Relaxed structures: ZrPd6In

In ZrPd6In, one Zr atom in 4 was replaced by Sc, Nb or Hf. All runs used one cell of 32 atoms, in which the atoms and the lattice relaxed.

Sc substituting for Zr in ZrPd6In (P4/mmm), 1 in 4, relaxed in r2SCAN (VASP):
{"group": "I4/mmm", "cell": {"a": 8.001, "c": 16.02}, "sites": [["In", "4d", 0, 0.5, 0.25], ["In", "4e", 0, 0, 0.2493], ["Pd", "8f", 0.25, 0.25, 0.25], ["Pd", "8h", 0.2497, 0.2497, 0.5], ["Pd", "16n", 0, 0.2498, 0.3765], ["Pd", "16n", 0, 0.2506, 0.1234], ["Sc", "2a", 0, 0, 0], ["Zr", "2b", 0, 0, 0.5], ["Zr", "4c", 0, 0.5, 0]]}

Sc substituting for Zr in ZrPd6In (P4/mmm), 1 in 4, relaxed in PBEsol (VASP):
{"group": "I4/mmm", "cell": {"a": 7.936, "c": 15.861}, "sites": [["In", "4d", 0, 0.5, 0.25], ["In", "4e", 0, 0, 0.2493], ["Pd", "8f", 0.25, 0.25, 0.25], ["Pd", "8h", 0.2498, 0.2498, 0.5], ["Pd", "16n", 0, 0.2499, 0.3764], ["Pd", "16n", 0, 0.2504, 0.1235], ["Sc", "2a", 0, 0, 0], ["Zr", "2b", 0, 0, 0.5], ["Zr", "4c", 0, 0.5, 0]]}

Nb substituting for Zr in ZrPd6In (P4/mmm), 1 in 4, relaxed in r2SCAN (VASP):
{"group": "I4/mmm", "cell": {"a": 7.999, "c": 15.949}, "sites": [["In", "4d", 0, 0.5, 0.25], ["In", "4e", 0, 0, 0.2513], ["Nb", "2a", 0, 0, 0], ["Pd", "8f", 0.25, 0.25, 0.25], ["Pd", "8h", 0.2471, 0.2471, 0], ["Pd", "16n", 0, 0.2466, 0.1221], ["Pd", "16n", 0, 0.2508, 0.3774], ["Zr", "2b", 0, 0, 0.5], ["Zr", "4c", 0, 0.5, 0]]}

Nb substituting for Zr in ZrPd6In (P4/mmm), 1 in 4, relaxed in PBEsol (VASP):
{"group": "I4/mmm", "cell": {"a": 7.934, "c": 15.808}, "sites": [["In", "4d", 0, 0.5, 0.25], ["In", "4e", 0, 0, 0.2513], ["Nb", "2a", 0, 0, 0], ["Pd", "8f", 0.25, 0.25, 0.25], ["Pd", "8h", 0.2471, 0.2471, 0], ["Pd", "16n", 0, 0.2466, 0.1222], ["Pd", "16n", 0, 0.2507, 0.3773], ["Zr", "2b", 0, 0, 0.5], ["Zr", "4c", 0, 0.5, 0]]}

Hf substituting for Zr in ZrPd6In (P4/mmm), 1 in 4, relaxed in r2SCAN (VASP):
{"group": "I4/mmm", "cell": {"a": 8.005, "c": 16.001}, "sites": [["Hf", "2a", 0, 0, 0], ["In", "4d", 0, 0.5, 0.25], ["In", "4e", 0, 0, 0.2502], ["Pd", "8f", 0.25, 0.25, 0.25], ["Pd", "8h", 0.2493, 0.2493, 0], ["Pd", "16n", 0, 0.2489, 0.1228], ["Pd", "16n", 0, 0.2503, 0.3767], ["Zr", "2b", 0, 0, 0.5], ["Zr", "4c", 0, 0.5, 0]]}

Hf substituting for Zr in ZrPd6In (P4/mmm), 1 in 4, relaxed in PBEsol (VASP):
{"group": "I4/mmm", "cell": {"a": 7.939, "c": 15.86}, "sites": [["Hf", "2a", 0, 0, 0], ["In", "4d", 0, 0.5, 0.25], ["In", "4e", 0, 0, 0.2502], ["Pd", "8f", 0.25, 0.25, 0.25], ["Pd", "8h", 0.2494, 0.2494, 0], ["Pd", "16n", 0, 0.2491, 0.123], ["Pd", "16n", 0, 0.2503, 0.3766], ["Zr", "2b", 0, 0, 0.5], ["Zr", "4c", 0, 0.5, 0]]}
